Relaxed structures: Ga7PAs4Sb2

One point defect at a time was put into Ga7PAs4Sb2: As-on-Ga antisite (site 5 of 7); Sb-on-As antisite (site 2 of 4). The perfect cell has 42 atoms. Its lattice was held, and the atoms relaxed.

Ga7PAs4Sb2 (Cm), relaxed in r2SCAN (VASP):
{"group": "Cm", "cell": {"a": 7.071, "b": 4.082, "c": 23.475, "beta": 95.76}, "sites": [["As", "2a", 0.1078, 0, 0.3235], ["As", "2a", 0.176, 0.5, 0.0283], ["As", "2a", 0.2525, 0, 0.7575], ["As", "2a", 0.3208, 0.5, 0.4624], ["Ga", "2a", 0.0746, 0.5, 0.7236], ["Ga", "2a", 0.1429, 0, 0.4287], ["Ga", "2a", 0.211, 0.5, 0.1328], ["Ga", "2a", 0.2875, 0, 0.8627], ["Ga", "2a", 0.3558, 0.5, 0.567], ["Ga", "2a", 0.4297, 0, 0.2895], ["Ga", "2a", 0.498, 0.5, 0.9944], ["P", "2a", 0.4643, 0.5, 0.893], ["Sb", "2a", 0.0369, 0.5, 0.6103], ["Sb", "2a", 0.3921, 0, 0.1762]]}

Ga7PAs4Sb2 (Cm), relaxed in PBEsol (VASP):
{"group": "Cm", "cell": {"a": 7.059, "b": 4.076, "c": 23.419, "beta": 95.77}, "sites": [["As", "2a", 0.1792, 0, 0.5376], ["As", "2a", 0.2473, 0.5, 0.242], ["As", "2a", 0.3243, 0, 0.9727], ["As", "2a", 0.3922, 0.5, 0.6766], ["Ga", "2a", 0.0023, 0, 0.0065], ["Ga", "2a", 0.0702, 0.5, 0.7104], ["Ga", "2a", 0.1443, 0, 0.433], ["Ga", "2a", 0.2121, 0.5, 0.1363], ["Ga", "2a", 0.2894, 0, 0.8685], ["Ga", "2a", 0.3571, 0.5, 0.5713], ["Ga", "2a", 0.425, 0, 0.2751], ["P", "2a", 0.0359, 0, 0.1076], ["Sb", "2a", 0.1078, 0.5, 0.8238], ["Sb", "2a", 0.4628, 0, 0.3887]]}

A neutral As-on-Ga antisite (site 5 of 7) in Ga7PAs4Sb2 (Cm), 42-atom cell, spin-polarized, relaxed in r2SCAN (VASP):
42
Lattice="6.1237 -3.5355 0 -6.1237 -3.5355 0 2.0412 -1.1785 -23.3562" pbc="T T T"
As -2.042 -3.535 -22.7
As 2.041 -3.536 -22.7
As 6.124 -3.535 -22.7
Ga -2.042 -3.535 -20.262
Ga 2.042 -3.535 -20.262
Ga 6.123 -3.536 -20.262
Sb -2.041 -5.892 -19.256
Sb 2.041 -5.892 -19.256
Sb 0 -2.358 -19.256
Ga 2.059 -5.903 -16.616
Ga 4.069 -2.367 -16.615
Ga 0.001 -2.34 -16.615
As 0.002 -4.715 -15.871
As 4.084 -4.716 -15.823
As 2.043 -1.179 -15.823
Ga -4.079 -4.713 -13.378
Ga 4.083 -4.718 -13.378
As -0.001 -4.713 -13.312
As 6.124 -3.685 -12.528
As -2.171 -3.461 -12.519
As 2.171 -3.461 -12.528
Ga -2.053 -3.529 -10.085
Ga 2.053 -3.529 -10.094
Ga 6.124 -3.549 -10.094
Sb -2.033 -5.89 -9.09
Sb 2.031 -5.887 -9.088
Sb 0.002 -2.366 -9.09
Ga -2.038 -5.891 -6.438
Ga 2.036 -5.89 -6.438
Ga 0 -2.361 -6.438
As 4.082 -4.714 -5.66
As 2.041 -1.178 -5.66
As 0 -4.714 -5.649
Ga -0.001 -4.713 -3.193
Ga 4.08 -4.713 -3.201
Ga 2.039 -1.177 -3.201
P -2.044 -3.534 -2.496
P 2.041 -3.534 -2.496
P 6.122 -3.536 -2.496
Ga -2.043 -3.534 -0.132
Ga 2.042 -3.535 -0.132
Ga 6.124 -3.537 -0.132

A neutral As-on-Ga antisite (site 5 of 7) in Ga7PAs4Sb2 (Cm), 42-atom cell, spin-polarized, relaxed in PBEsol (VASP):
42
Lattice="6.1136 -3.5297 0 -6.1136 -3.5297 0 2.0379 -1.1766 -23.3005" pbc="T T T"
As -2.038 -3.53 -22.667
As 2.039 -3.531 -22.667
As 6.115 -3.53 -22.667
Ga -2.039 -3.529 -20.237
Ga 2.038 -3.529 -20.236
Ga 6.113 -3.53 -20.236
Sb -2.036 -5.882 -19.213
Sb 2.036 -5.882 -19.213
Sb 0 -2.355 -19.213
Ga 2.054 -5.892 -16.58
Ga 4.061 -2.363 -16.579
Ga 0.001 -2.336 -16.579
As -4.074 -4.707 -15.792
As 0.001 -4.707 -15.841
As 4.077 -4.708 -15.792
Ga -4.073 -4.704 -13.347
As -0.003 -4.705 -13.282
Ga 4.076 -4.71 -13.347
As 6.112 -3.663 -12.49
As -2.155 -3.462 -12.479
As 2.153 -3.462 -12.49
Ga 2.047 -3.524 -10.056
Ga 6.113 -3.541 -10.056
Ga -2.048 -3.524 -10.046
Sb -2.031 -5.881 -9.049
Sb 2.028 -5.877 -9.048
Sb 0.002 -2.36 -9.049
Ga -2.034 -5.881 -6.4
Ga 2.034 -5.88 -6.4
Ga 0.001 -2.357 -6.4
As 0 -4.706 -5.626
As 4.076 -4.707 -5.636
As 2.039 -1.176 -5.636
Ga -0.001 -4.706 -3.166
Ga 4.075 -4.706 -3.174
Ga 2.037 -1.176 -3.174
P -2.04 -3.528 -2.506
P 2.038 -3.529 -2.507
P 6.113 -3.53 -2.507
Ga 2.039 -3.53 -0.15
Ga 6.114 -3.531 -0.15
Ga -2.038 -3.529 -0.15

A neutral Sb-on-As antisite (site 2 of 4) in Ga7PAs4Sb2 (Cm), 42-atom cell, relaxed in r2SCAN (VASP):
42
Lattice="6.1237 -3.5355 0 -6.1237 -3.5355 0 2.0412 -1.1785 -23.3562" pbc="T T T"
As -2.043 -3.534 -22.71
As 2.041 -3.535 -22.696
As 6.123 -3.536 -22.696
Ga -2.043 -3.535 -20.278
Ga 2.042 -3.535 -20.259
Ga 6.123 -3.536 -20.259
Sb -2.041 -5.885 -19.267
Sb 2.047 -5.896 -19.266
Sb -0.006 -2.361 -19.267
Ga -2.04 -5.887 -16.632
Ga 2.048 -5.897 -16.632
Ga -0.004 -2.361 -16.632
As 0.016 -4.723 -15.844
As 4.084 -4.699 -15.845
As 2.029 -1.188 -15.845
Ga 0.095 -4.769 -13.397
Ga 4.084 -4.605 -13.397
Ga 1.947 -1.234 -13.397
As 2.042 -3.536 -12.565
As 6.125 -3.536 -12.565
Sb -2.04 -3.536 -12.533
Ga 2.042 -3.536 -10.115
Ga 6.125 -3.536 -10.115
Ga -2.04 -3.536 -9.944
Sb 2.014 -5.877 -9.061
Sb 4.084 -2.39 -9.061
Sb 0.029 -2.341 -9.061
Ga 2.026 -5.884 -6.426
Ga 4.082 -2.374 -6.425
Ga 0.014 -2.348 -6.425
As -4.074 -4.708 -5.642
As -0.009 -4.709 -5.642
As 4.082 -4.725 -5.642
Ga -4.081 -4.711 -3.19
Ga -0.004 -4.712 -3.19
Ga 4.08 -4.717 -3.19
P -2.042 -3.535 -2.484
P 2.04 -3.533 -2.493
P 6.121 -3.535 -2.493
Ga -2.041 -3.536 -0.125
Ga 2.04 -3.532 -0.13
Ga 6.121 -3.536 -0.13

A neutral Sb-on-As antisite (site 2 of 4) in Ga7PAs4Sb2 (Cm), 42-atom cell, relaxed in PBEsol (VASP):
42
Lattice="6.1136 -3.5297 0 -6.1136 -3.5297 0 2.0379 -1.1766 -23.3005" pbc="T T T"
As -2.04 -3.529 -22.686
As 2.038 -3.529 -22.67
As 6.113 -3.531 -22.67
Ga -2.039 -3.529 -20.268
Ga 2.039 -3.529 -20.246
Ga 6.114 -3.531 -20.246
Sb -2.037 -5.874 -19.219
Sb 2.044 -5.887 -19.219
Sb -0.007 -2.358 -19.219
Ga -2.038 -5.876 -16.587
Ga 2.044 -5.886 -16.587
Ga -0.006 -2.357 -16.587
As 0.014 -4.714 -15.811
As 4.076 -4.69 -15.812
As 2.024 -1.185 -15.812
Ga 0.094 -4.76 -13.37
Ga 4.075 -4.597 -13.37
Ga 1.943 -1.231 -13.37
Sb -2.038 -3.53 -12.501
As 2.038 -3.53 -12.534
As 6.113 -3.53 -12.534
Ga 2.039 -3.53 -10.092
Ga 6.114 -3.53 -10.092
Ga -2.037 -3.53 -9.917
Sb 2.007 -5.865 -9.012
Sb 4.077 -2.39 -9.012
Sb 0.032 -2.335 -9.012
Ga 2.024 -5.875 -6.371
Ga 4.076 -2.37 -6.37
Ga 0.015 -2.345 -6.37
As -4.066 -4.701 -5.613
As -0.009 -4.701 -5.612
As 4.076 -4.718 -5.613
Ga -4.072 -4.703 -3.156
Ga -0.004 -4.704 -3.156
Ga 4.075 -4.711 -3.156
P -2.037 -3.53 -2.495
P 2.038 -3.528 -2.506
P 6.112 -3.53 -2.506
Ga 2.037 -3.527 -0.155
Ga 6.111 -3.531 -0.155
Ga -2.036 -3.531 -0.146
